Monoclinic Pb2CdSeSTe from first principles

Pb2CdSeSTe was built from Pb2SnSe2Te (P3m1; itself made from PbSe by substitution) by replacing Sn by Cd, then replacing 50% of the Se by S in an ordered pattern.

Method
Our DFT code relaxed the cell in r2SCAN, with our DFT code's soft PAW datasets, plane waves to 500 eV, Gaussian smearing of 0.02 eV. That geometry also served for the hybrid HSE06 (VASP).

Computing times, on virtual CPUs of a shared AMD EPYC server
Method | k-points | One run
r2SCAN (our DFT code) | 6×6×6 | 3.4 min on 2 CPUs
r2SCAN+SOC (our DFT code) | 6×6×6 | 2.6 min on 8 CPUs
HSE06 (VASP) | 3×3×3 | not given
One run is the wall time to compute the 12-atom cell from scratch, at fixed geometry with those k-points, plus any analysis of its bands, orbitals and charges, which differs between methods.

Spin-orbit coupling is left out of the properties listed below, though the crystal holds Pb and Te. The formation energy's elemental references include the S8 molecule.

Structure
data_Pb2CdSeSTe
_symmetry_space_group_name_H-M 'Cm'
_symmetry_Int_Tables_number 8
_cell_length_a 22.317
_cell_length_b 4.288
_cell_length_c 7.433
_cell_angle_alpha 90
_cell_angle_beta 109.39
_cell_angle_gamma 90
loop_
_atom_site_label
_atom_site_fract_x
_atom_site_fract_y
_atom_site_fract_z
S1 0.4235 0 0.0926
Se1 0.925 0 0.5906
S2 0.2577 0 0.2582
Se2 0.7541 0 0.7549
Cd1 0.9871 0 0.9986
Cd2 0.4912 0 0.4791
Te1 0.5723 0 0.9085
Te2 0.0768 0 0.4084
Pb1 0.836 0 0.1715
Pb2 0.3359 0 0.6654
Pb3 0.1678 0 0.8423
Pb4 0.6724 0 0.3299

Properties
Property | r2SCAN | HSE06
Band gap (eV) | 0.61 | 0.83
Formation energy (eV/atom) | −0.586 | n/a
Volume per atom (Å³) | 27.96 | n/a

In r2SCAN the gap is indirect; the valence edge is mainly Se p, Te p and Pb s; the conduction edge is mainly Pb p and Cd s. GAM in the program VASP disagrees on the volume per atom, giving 32.68 Å³. Local-orbital LDA in the program CP2K disagrees on the band gap, giving 0.11 eV. The hybrid DD-RSH-CAM+SOC in our DFT code has no result, as it needs a permittivity, and no sound one was reached.

Stability
At 0 K, r2SCAN finds no imaginary vibration at the zone centre, though the machine-learned potential MACE-MPA-0 finds a vibration that is very soft or unstable. Its r2SCAN energy of mixing from Pb2CdSe2Te and Pb2CdS2Te in the P3m1 structure is +4 meV/atom.